Relaxed structures: NbVS3Te

In NbVS3Te, every V atom was replaced by Ti, Ta or W. Each began in the structure of NbVS3Te, and the atoms and the lattice relaxed within its symmetry.

NbVS3Te (P3m1), spin-polarized, relaxed in LDA (VASP):
{"group": "P3m1", "cell": {"a": 3.299, "c": 12.027}, "sites": [["Nb", "1c", "2/3", "1/3", 0.7401], ["S", "1a", 0, 0, 0.6124], ["S", "1a", 0, 0, 0.8691], ["S", "1c", "2/3", "1/3", 0.3822], ["Te", "1c", "2/3", "1/3", 0.1193], ["V", "1a", 0, 0, 0.2768]]}

NbTiS3Te (P3m1), relaxed in rVV10 (our DFT code):
{"group": "P3m1", "cell": {"a": 3.455, "c": 12.637}, "sites": [["Nb", "1c", "2/3", "1/3", 0.7385], ["S", "1a", 0, 0, 0.6168], ["S", "1a", 0, 0, 0.8616], ["S", "1c", "2/3", "1/3", 0.3851], ["Te", "1c", "2/3", "1/3", 0.1183], ["Ti", "1a", 0, 0, 0.2798]]}

NbTiS3Te (P3m1), relaxed in LDA (VASP):
{"group": "P3m1", "cell": {"a": 3.342, "c": 12.195}, "sites": [["Nb", "1c", "2/3", "1/3", 0.7375], ["S", "1a", 0, 0, 0.6131], ["S", "1a", 0, 0, 0.8636], ["S", "1c", "2/3", "1/3", 0.3899], ["Te", "1c", "2/3", "1/3", 0.1151], ["Ti", "1a", 0, 0, 0.2808]]}

NbTiS3Te (P3m1), relaxed in r2SCAN+D3(BJ) (our DFT code):
{"group": "P3m1", "cell": {"a": 3.411, "c": 12.569}, "sites": [["Nb", "1c", "2/3", "1/3", 0.7393], ["S", "1a", 0, 0, 0.6183], ["S", "1a", 0, 0, 0.8611], ["S", "1c", "2/3", "1/3", 0.3836], ["Te", "1c", "2/3", "1/3", 0.1197], ["Ti", "1a", 0, 0, 0.278]]}

NbTiS3Te (P3m1), relaxed in HSE06+D3(BJ) (our DFT code):
{"group": "P3m1", "cell": {"a": 3.351, "c": 12.096}, "sites": [["Nb", "1c", "2/3", "1/3", 0.7402], ["S", "1a", 0, 0, 0.6147], ["S", "1a", 0, 0, 0.8667], ["S", "1c", "2/3", "1/3", 0.3872], ["Te", "1c", "2/3", "1/3", 0.1141], ["Ti", "1a", 0, 0, 0.277]]}

NbTaS3Te (P3m1), relaxed in LDA (VASP):
{"group": "P3m1", "cell": {"a": 3.359, "c": 12.247}, "sites": [["Nb", "1c", "2/3", "1/3", 0.74], ["S", "1a", 0, 0, 0.6165], ["S", "1a", 0, 0, 0.865], ["S", "1c", "2/3", "1/3", 0.3924], ["Ta", "1a", 0, 0, 0.2745], ["Te", "1c", "2/3", "1/3", 0.1116]]}

NbTaS3Te (P3m1), relaxed in r2SCAN+D3(BJ) (our DFT code):
{"group": "P3m1", "cell": {"a": 3.414, "c": 12.586}, "sites": [["Nb", "1c", "2/3", "1/3", 0.7404], ["S", "1a", 0, 0, 0.6199], ["S", "1a", 0, 0, 0.8621], ["S", "1c", "2/3", "1/3", 0.3877], ["Ta", "1a", 0, 0, 0.2733], ["Te", "1c", "2/3", "1/3", 0.1167]]}

NbTaS3Te (P3m1), relaxed in HSE06+D3(BJ) (our DFT code):
{"group": "P3m1", "cell": {"a": 3.356, "c": 12.075}, "sites": [["Nb", "1c", "2/3", "1/3", 0.7407], ["S", "1a", 0, 0, 0.6158], ["S", "1a", 0, 0, 0.8675], ["S", "1c", "2/3", "1/3", 0.393], ["Ta", "1a", 0, 0, 0.2731], ["Te", "1c", "2/3", "1/3", 0.1099]]}

NbWS3Te (P3m1), relaxed in rVV10 (our DFT code):
{"group": "P3m1", "cell": {"a": 3.392, "c": 12.67}, "sites": [["Nb", "1c", "2/3", "1/3", 0.7435], ["S", "1a", 0, 0, 0.6201], ["S", "1a", 0, 0, 0.8674], ["S", "1c", "2/3", "1/3", 0.3849], ["Te", "1c", "2/3", "1/3", 0.1151], ["W", "1a", 0, 0, 0.269]]}

NbWS3Te (P3m1), relaxed in LDA (VASP):
{"group": "P3m1", "cell": {"a": 3.296, "c": 12.258}, "sites": [["Nb", "1c", "2/3", "1/3", 0.7445], ["S", "1a", 0, 0, 0.6185], ["S", "1a", 0, 0, 0.8707], ["S", "1c", "2/3", "1/3", 0.3868], ["Te", "1c", "2/3", "1/3", 0.1112], ["W", "1a", 0, 0, 0.2684]]}

NbWS3Te (P3m1), relaxed in HSE06+D3(BJ) (our DFT code):
{"group": "P3m1", "cell": {"a": 3.279, "c": 12.105}, "sites": [["Nb", "1c", "2/3", "1/3", 0.7447], ["S", "1a", 0, 0, 0.6168], ["S", "1a", 0, 0, 0.8727], ["S", "1c", "2/3", "1/3", 0.3881], ["Te", "1c", "2/3", "1/3", 0.1098], ["W", "1a", 0, 0, 0.268]]}

NbTaS3Te (P3m1), held on the lattice of NbVS3Te, relaxed in rVV10 (our DFT code):
{"group": "P3m1", "cell": {"a": 3.404, "c": 12.525}, "sites": [["Nb", "1c", "2/3", "1/3", 0.7405], ["S", "1a", 0, 0, 0.6169], ["S", "1a", 0, 0, 0.8655], ["S", "1c", "2/3", "1/3", 0.3919], ["Ta", "1a", 0, 0, 0.2738], ["Te", "1c", "2/3", "1/3", 0.1113]]}

NbTaS3Te (P3m1), held on the lattice of NbVS3Te, relaxed in LDA (VASP):
{"group": "P3m1", "cell": {"a": 3.299, "c": 12.026}, "sites": [["Nb", "1c", "2/3", "1/3", 0.7406], ["S", "1a", 0, 0, 0.6136], ["S", "1a", 0, 0, 0.8692], ["S", "1c", "2/3", "1/3", 0.3964], ["Ta", "1a", 0, 0, 0.2745], ["Te", "1c", "2/3", "1/3", 0.1057]]}

NbTaS3Te (P3m1), held on the lattice of NbVS3Te, relaxed in r2SCAN+D3(BJ) (our DFT code):
{"group": "P3m1", "cell": {"a": 3.36, "c": 12.462}, "sites": [["Nb", "1c", "2/3", "1/3", 0.7408], ["S", "1a", 0, 0, 0.6181], ["S", "1a", 0, 0, 0.8647], ["S", "1c", "2/3", "1/3", 0.3901], ["Ta", "1a", 0, 0, 0.2731], ["Te", "1c", "2/3", "1/3", 0.1133]]}

NbTaS3Te (P3m1), held on the lattice of NbVS3Te, relaxed in HSE06+D3(BJ) (our DFT code):
{"group": "P3m1", "cell": {"a": 3.296, "c": 12.031}, "sites": [["Nb", "1c", "2/3", "1/3", 0.7412], ["S", "1a", 0, 0, 0.6143], ["S", "1a", 0, 0, 0.8697], ["S", "1c", "2/3", "1/3", 0.3949], ["Ta", "1a", 0, 0, 0.2728], ["Te", "1c", "2/3", "1/3", 0.1071]]}
